Monoclinic PbHgSSe from first principles

This crystal was derived from PbCdSSe (P2/m; itself made from CdS by substitution) by replacing Cd by Hg.

Method
We optimised the atoms and lattice with plane-wave r2SCAN in VASP, keeping the symmetry. We then ran the hybrid HSE06 (VASP) on the result. For comparison we relaxed it with PBEsol (VASP) and the machine-learned potential PET-OMAD-S.

Computing times, on virtual CPUs of a shared Intel Xeon server
Method | k-points | One run
r2SCAN (VASP) | 6×9×6 | not given
r2SCAN (GPAW) | 6×9×6 | 5.3 min on 8 CPUs
PBEsol (VASP) | 6×9×6 | not given
TPSS (VASP) | 6×9×6 | not given
OFR2 (VASP) | 6×9×6 | not given
HSE06 (VASP) | 6×8×6 | not given
PET-OMAD-S | n/a | under 1 s on 1 CPU
One run is the wall time to compute the 8-atom cell from scratch, at fixed geometry with those k-points, plus any analysis of its bands, orbitals and charges, which differs between methods. HSE06 (VASP) takes its exact exchange from every second k-point along each axis.

A machine-learned potential finds that this structure, once disturbed, distorts and gains at least 77 meV per atom. The formation energy's elemental references include the S8 molecule. HSE06 tends to make a metal's bands too wide and its moments too large, so a GGA is often nearer to measurement. The density of states is a broadened average over interpolated bands, and can be 20% or more from the value at the Fermi level itself.

Structure
The crystal is monoclinic (P2/m). Its primitive cell in POSCAR format:
PbHgSSe
1.0
7.1656 0 0.0102
0 4.1553 0
-2.3789 0 6.7607
S Se Hg Pb
2 2 2 2
Direct
0.5 0 0
0 0.5 0
0 0 0.5
0.5 0.5 0.5
0.2517 0.5 0.7538
0.7483 0.5 0.2462
0.7523 0 0.7627
0.2477 0 0.2373

Stability
At 0 K, PET-OMAD-S finds it unstable, with imaginary vibration at the zone centre (down to 93i cm⁻¹).

Properties
Property | Method and value
Formation energy (eV/atom) | r2SCAN gives −0.339, PBEsol gives −0.276, PET-OMAD-S gives −0.276
Volume per atom (Å³) | r2SCAN gives 25.18, PBEsol gives 24.27, PET-OMAD-S gives 24.21
Bulk modulus (GPa) | PET-OMAD-S gives 60
Density of states at E_F (states/eV per atom) | r2SCAN gives 0.22, HSE06 gives 0.15, PBEsol gives 0.25

It has no band gap in r2SCAN. It has none in HSE06 either.